Relaxed structures from a DFT study of 2H-WS2 (P63/mmc) with Br on 1% of the S sites (3.7×10²⁰ cm⁻³); bulk layered crystal, periodic array of neutral dopants, at the undoped r2SCAN+rVV10 lattice

They can include metastable forms, forms that only their symmetry keeps from distorting, and reference structures, such as a clean host or a free molecule. Many lattices were held, and may come from another functional.

A doped cell (1 Br, 99 S and 50 W atoms), relaxed in r2SCAN+rVV10 on the undoped crystal's lattice:
150
Lattice="0 0 12.4942 7.9262 13.7286 0 -7.9262 13.7286 0" pbc="T T T"
S -4.753 11.9 1.549
S 4.753 11.9 1.549
S 0 20.132 1.549
S -1.587 22.88 1.546
S 1.587 22.88 1.546
S 0 25.629 1.546
S 0 3.662 1.555
S -1.584 6.406 1.555
S 1.584 6.406 1.555
S -3.167 9.152 1.552
S 0 9.152 1.555
S 3.167 9.152 1.552
S -1.583 11.899 1.555
S 1.583 11.899 1.555
S -6.34 14.647 1.552
S -3.169 14.645 1.555
S 0 14.644 1.556
S 3.169 14.645 1.555
S 6.34 14.647 1.552
S -4.756 17.39 1.555
S -1.585 17.387 1.555
S 1.585 17.387 1.555
S 4.756 17.39 1.555
S -3.173 20.133 1.552
S 3.173 20.133 1.552
W 0 1.831 3.12
W -1.585 4.576 3.122
W 1.585 4.576 3.122
W -3.17 7.322 3.12
W 0 7.321 3.122
W 3.17 7.322 3.12
W -4.754 10.069 3.114
W -1.585 10.068 3.121
W 1.585 10.068 3.121
W 4.754 10.069 3.114
W -6.339 12.814 3.114
W -3.169 12.814 3.12
W 0 12.814 3.123
W 3.169 12.814 3.12
W 6.339 12.814 3.114
W -4.755 15.559 3.121
W -1.585 15.559 3.123
W 1.585 15.559 3.123
W 4.755 15.559 3.121
W -3.17 18.304 3.121
W 0 18.303 3.12
W 3.17 18.304 3.121
W -1.585 21.048 3.114
W 1.585 21.048 3.114
W 0 23.796 3.11
S 0 3.66 4.689
S -1.586 6.407 4.689
S 1.586 6.407 4.689
S -3.171 9.153 4.685
S 0 9.153 4.688
S 3.171 9.153 4.685
S -4.757 11.897 4.683
S -1.586 11.898 4.688
S 1.586 11.898 4.688
S 4.757 11.897 4.683
S -6.341 14.642 4.685
S -3.171 14.644 4.688
S 0 14.644 4.691
S 3.171 14.644 4.688
S 6.341 14.642 4.685
S -4.755 17.389 4.688
S -1.585 17.39 4.688
S 1.585 17.39 4.688
S 4.755 17.389 4.688
S -3.169 20.136 4.685
S 0 20.137 4.683
S 3.169 20.136 4.685
S -1.588 22.879 4.674
S 1.588 22.879 4.674
S 0 25.63 4.674
Br 0 23.796 7.532
S 0 1.839 7.81
S -1.584 4.577 7.811
S 1.584 4.577 7.811
S -3.163 7.318 7.81
S 0 7.321 7.811
S 3.163 7.318 7.81
S -4.729 10.064 7.8
S -1.579 10.068 7.811
S 1.579 10.068 7.811
S 4.729 10.064 7.8
S -6.331 12.838 7.8
S -3.173 12.812 7.813
S 0 12.814 7.81
S 3.173 12.812 7.813
S 6.331 12.838 7.8
S -4.753 15.564 7.811
S -1.585 15.559 7.81
S 1.585 15.559 7.81
S 4.753 15.564 7.811
S -3.173 18.3 7.811
S 0 18.308 7.813
S 3.173 18.3 7.811
S -1.602 21.029 7.8
S 1.602 21.029 7.8
W 0 3.664 9.379
W -1.582 6.405 9.379
W 1.582 6.405 9.379
W -3.164 9.151 9.376
W 0 9.15 9.38
W 3.164 9.151 9.376
W -4.768 11.891 9.373
W -1.584 11.898 9.378
W 1.584 11.898 9.378
W 4.768 11.891 9.373
W -3.17 14.645 9.378
W 0 14.644 9.377
W 3.17 14.645 9.378
W -6.339 14.65 9.376
W 6.339 14.65 9.376
W -4.758 17.391 9.38
W -1.586 17.389 9.378
W 1.586 17.389 9.378
W 4.758 17.391 9.38
W -3.175 20.13 9.376
W 0 20.149 9.373
W 3.175 20.13 9.376
W -1.625 22.858 9.366
W 1.625 22.858 9.366
W 0 25.672 9.366
S 0 1.833 10.946
S -1.584 4.577 10.947
S 1.584 4.577 10.947
S -3.168 7.321 10.946
S 0 7.321 10.947
S 3.168 7.321 10.946
S -4.757 10.057 10.944
S -1.584 10.068 10.946
S 1.584 10.068 10.946
S 4.757 10.057 10.944
S -6.35 12.818 10.944
S -3.178 12.809 10.939
S 0 12.814 10.945
S 3.178 12.809 10.939
S 6.35 12.818 10.944
S -4.755 15.56 10.946
S -1.585 15.559 10.945
S 1.585 15.559 10.945
S 4.755 15.56 10.946
S -3.171 18.304 10.946
S 0 18.313 10.939
S 3.171 18.304 10.946
S -1.594 21.056 10.944
S 1.594 21.056 10.944
S 0 23.796 10.871
